Relaxed structures: PdNi3N

One point defect at a time was put into PdNi3N: N vacancy (4-fold site); Ni vacancy (site 2 of 4). The perfect cell has 30 atoms. Its lattice was held, and the atoms relaxed.

PdNi3N (Cm), relaxed in r2SCAN:
{"group": "Cm", "cell": {"a": 8.488, "b": 5.484, "c": 6.297, "beta": 131.94}, "sites": [["N", "2a", 0.3375, 0.5, 0.6285], ["N", "2a", 0.4928, 0.5, 0.2951], ["Ni", "2a", 0.0585, 0, 0.6479], ["Ni", "2a", 0.4986, 0.5, 0.9981], ["Ni", "4b", 0.2204, 0.2238, 0.4506], ["Ni", "4b", 0.3053, 0.2465, 0.1327], ["Pd", "2a", 0.0719, 0.5, 0.6317], ["Pd", "2a", 0.4712, 0, 0.9673]]}

PdNi3N (Cm), relaxed in PBEsol:
{"group": "Cm", "cell": {"a": 8.395, "b": 5.475, "c": 6.276, "beta": 131.81}, "sites": [["N", "2a", 0.3309, 0.5, 0.6301], ["N", "2a", 0.495, 0.5, 0.297], ["Ni", "2a", 0.0004, 0, 0.001], ["Ni", "2a", 0.0533, 0, 0.6437], ["Ni", "4b", 0.2217, 0.2221, 0.4507], ["Ni", "4b", 0.3062, 0.2463, 0.1321], ["Pd", "2a", 0.0751, 0.5, 0.6327], ["Pd", "2a", 0.4713, 0, 0.9649]]}

A neutral N vacancy (4-fold site) in PdNi3N (Cm), 30-atom cell, relaxed in r2SCAN:
29
Lattice="-4.2187 0 4.6745 4.269 0 4.6927 -4.2439 8.2253 -0.0091" pbc="T T T"
Ni 0.02 0 0.228
Ni -1.966 5.513 1.645
Pd -2.162 2.702 1.732
Ni 0.066 1.343 2.439
Ni -4.178 6.882 2.429
Ni 0.043 3.927 2.535
Ni -4.201 4.298 2.525
N 1.254 2.613 3.238
N -2.99 5.613 3.228
N -2.988 0 3.402
Ni -2.041 4.182 4.012
Ni 2.252 1.315 4.106
Ni -1.999 1.365 4.077
Ni -6.243 6.86 4.068
Ni -1.992 6.91 4.097
Ni 0.018 2.706 4.66
Ni -4.226 5.519 4.651
Pd 0.151 0 4.808
Pd -4.112 2.755 4.812
Pd 0.132 5.471 4.821
Ni -1.941 2.713 6.329
Pd -2.048 0 6.422
N -0.136 2.746 6.413
N -4.38 5.48 6.404
Pd -2.137 5.523 6.416
Ni 2.29 0 6.477
Ni 0.082 1.24 7.309
Ni -4.162 6.985 7.3
Ni -2.016 4.044 8.695

A neutral N vacancy (4-fold site) in PdNi3N (Cm), 30-atom cell, relaxed in PBEsol:
29
Lattice="-4.1835 0 4.6787 4.2117 0 4.6775 -4.1976 8.212 0.0006" pbc="T T T"
Ni 0.011 0 0.224
Pd -2.161 2.695 1.73
Ni -1.918 5.501 1.667
Ni 0.056 1.342 2.438
Ni -4.142 6.87 2.438
Ni 0.033 3.905 2.521
Ni -4.165 4.307 2.521
N 1.229 2.614 3.222
N -2.968 5.598 3.223
N -2.976 0 3.405
Ni -2.032 4.173 4.012
Ni 2.208 1.314 4.095
Ni -1.994 1.362 4.084
Ni -6.192 6.85 4.085
Ni -1.989 6.898 4.096
Ni 0.005 2.697 4.639
Ni -4.192 5.515 4.639
Pd 0.125 0 4.811
Pd -4.083 2.75 4.825
Pd 0.115 5.462 4.825
Ni -1.904 2.711 6.345
Pd -2.047 0 6.415
N -0.086 2.742 6.397
N -4.283 5.47 6.398
Pd -2.146 5.517 6.408
Ni 2.237 0 6.465
Ni 0.054 1.233 7.312
Ni -4.143 6.979 7.312
Ni -2.018 4.039 8.69

A neutral Ni vacancy (site 2 of 4) in PdNi3N (Cm), 30-atom cell, relaxed in r2SCAN:
29
Lattice="-4.2187 0 4.6745 4.269 0 4.6927 -4.2439 8.2253 -0.0091" pbc="T T T"
Ni -1.959 5.485 1.643
Pd -2.165 2.73 1.704
N -0.11 0 1.78
Ni -4.193 4.246 2.544
Ni 0.014 1.52 2.577
Ni 0.051 3.98 2.553
Ni -4.23 6.705 2.568
N 1.313 2.768 3.281
N -2.931 5.458 3.272
N -2.995 0 3.434
Ni -1.999 1.367 4.04
Ni 2.237 1.385 4.019
Ni -2.005 4.088 4.046
Ni -2.007 6.84 4.01
Ni -6.243 6.858 4.031
Ni 4.173 0 4.75
Ni 0.027 2.742 4.685
Ni -4.217 5.484 4.676
Pd 0.172 0 4.841
Pd -4.108 2.726 4.83
Pd 0.136 5.499 4.839
Ni -1.934 2.74 6.327
Pd -2.173 0 6.401
N -0.125 2.705 6.422
N -4.369 5.521 6.413
Pd -2.139 5.496 6.388
Ni 0.111 1.195 7.274
Ni -4.132 7.03 7.265
Ni -1.98 4.138 8.73

A neutral Ni vacancy (site 2 of 4) in PdNi3N (Cm), 30-atom cell, relaxed in PBEsol:
29
Lattice="-4.1835 0 4.6787 4.2117 0 4.6775 -4.1976 8.212 0.0006" pbc="T T T"
Pd -2.162 2.725 1.703
Ni -1.918 5.475 1.662
N -0.085 0 1.781
Ni 0.036 3.967 2.548
Ni -4.161 4.245 2.548
Ni 0.002 1.526 2.569
Ni -4.196 6.686 2.57
N 1.283 2.765 3.265
N -2.915 5.447 3.265
N -2.97 0 3.428
Ni -1.994 1.368 4.05
Ni 2.193 1.381 4.006
Ni -2.002 4.079 4.049
Ni -2.004 6.831 4.007
Ni -6.192 6.844 4.051
Ni 4.117 0 4.735
Ni 0.017 2.736 4.667
Ni -4.181 5.476 4.668
Pd 0.151 0 4.842
Pd -4.084 2.723 4.843
Pd 0.113 5.489 4.843
Ni -1.904 2.737 6.341
Pd -2.173 0 6.394
N -0.082 2.698 6.407
N -4.279 5.514 6.408
Pd -2.148 5.487 6.381
Ni 0.083 1.189 7.273
Ni -4.114 7.023 7.273
Ni -1.988 4.133 8.727
